Relaxed structures: ZnO2

In ZnO2, one Zn atom in 16 was replaced by Li or As. All runs used one cell of 48 atoms, in which the atoms and the lattice relaxed.

ZnO2 (Pa-3), relaxed in LC-ωPBE:
{"group": "Pa-3", "cell": {"a": 4.853}, "sites": [["O", "8c", 0.0855, 0.0855, 0.0855], ["Zn", "4b", 0, 0, 0.5]]}

Li substituting for Zn in ZnO2 (Pa-3), 1 in 16, relaxed in r2SCAN:
{"group": "R-3", "cell": {"a": 13.756, "c": 8.407}, "sites": [["Li", "3a", 0, 0, 0], ["O", "6c", 0, 0, 0.4126], ["O", "18f", 0.0003, 0.5001, 0.4125], ["O", "18f", 0.0249, 0.8864, 0.1381], ["O", "18f", 0.0254, 0.3869, 0.1366], ["O", "18f", 0.0296, 0.8089, 0.4728], ["O", "18f", 0.0557, 0.1969, 0.1967], ["Zn", "9e", 0, 0.5, 0], ["Zn", "18f", 0.0002, 0.7524, 0.0007], ["Zn", "18f", 0.082, 0.1654, 0.6703]]}

Li substituting for Zn in ZnO2 (Pa-3), 1 in 16, relaxed in PBEsol:
{"group": "R-3", "cell": {"a": 13.749, "c": 8.399}, "sites": [["Li", "3a", 0, 0, 0], ["O", "6c", 0, 0, 0.4127], ["O", "18f", 0.0003, 0.5001, 0.4127], ["O", "18f", 0.0249, 0.8864, 0.1381], ["O", "18f", 0.0257, 0.3869, 0.1364], ["O", "18f", 0.0297, 0.8088, 0.4731], ["O", "18f", 0.0558, 0.1968, 0.1966], ["Zn", "9e", 0, 0.5, 0], ["Zn", "18f", 0.0002, 0.7524, 0.0009], ["Zn", "18f", 0.0819, 0.1654, 0.6702]]}

Li substituting for Zn in ZnO2 (Pa-3), 1 in 16, relaxed in r2SCAN+rVV10:
{"group": "R-3", "cell": {"a": 13.707, "c": 8.376}, "sites": [["Li", "3a", 0, 0, 0], ["O", "6c", 0, 0, 0.4123], ["O", "18f", 0.0003, 0.5001, 0.4122], ["O", "18f", 0.0247, 0.8867, 0.1376], ["O", "18f", 0.0252, 0.3868, 0.1366], ["O", "18f", 0.0297, 0.809, 0.4727], ["O", "18f", 0.0555, 0.1969, 0.1968], ["Zn", "9e", 0, 0.5, 0], ["Zn", "18f", 0.0002, 0.7525, 0.0007], ["Zn", "18f", 0.082, 0.1654, 0.6703]]}

As substituting for Zn in ZnO2 (Pa-3), 1 in 16, spin-polarized, relaxed in r2SCAN:
{"group": "R-3", "cell": {"a": 13.858, "c": 8.489}, "sites": [["As", "3a", 0, 0, 0], ["O", "6c", 0, 0, 0.4125], ["O", "18f", 0.0009, 0.5008, 0.5875], ["O", "18f", 0.0236, 0.8841, 0.1412], ["O", "18f", 0.0247, 0.3882, 0.1397], ["O", "18f", 0.0284, 0.8081, 0.4695], ["O", "18f", 0.0529, 0.1991, 0.1997], ["Zn", "9e", 0, 0.5, 0], ["Zn", "18f", 0.0008, 0.2522, 0.0023], ["Zn", "18f", 0.0827, 0.9145, 0.6638]]}

As substituting for Zn in ZnO2 (Pa-3), 1 in 16, spin-polarized, relaxed in PBEsol:
{"group": "R-3", "cell": {"a": 13.845, "c": 8.481}, "sites": [["As", "3a", 0, 0, 0], ["O", "6c", 0, 0, 0.4128], ["O", "18f", 0.0009, 0.5008, 0.5872], ["O", "18f", 0.0238, 0.8844, 0.141], ["O", "18f", 0.0249, 0.3883, 0.1397], ["O", "18f", 0.0283, 0.808, 0.4695], ["O", "18f", 0.053, 0.1988, 0.1994], ["Zn", "9e", 0, 0.5, 0], ["Zn", "18f", 0.0008, 0.2522, 0.0024], ["Zn", "18f", 0.0826, 0.9145, 0.6638]]}

As substituting for Zn in ZnO2 (Pa-3), 1 in 16, spin-polarized, relaxed in r2SCAN+rVV10:
{"group": "R-3", "cell": {"a": 13.81, "c": 8.46}, "sites": [["As", "3a", 0, 0, 0], ["O", "6c", 0, 0, 0.4122], ["O", "18f", 0.0009, 0.5008, 0.5878], ["O", "18f", 0.0233, 0.8838, 0.1412], ["O", "18f", 0.0245, 0.3881, 0.1396], ["O", "18f", 0.0285, 0.8083, 0.4694], ["O", "18f", 0.0527, 0.1992, 0.1998], ["Zn", "9e", 0, 0.5, 0], ["Zn", "18f", 0.0008, 0.2522, 0.0023], ["Zn", "18f", 0.0827, 0.9145, 0.6638]]}
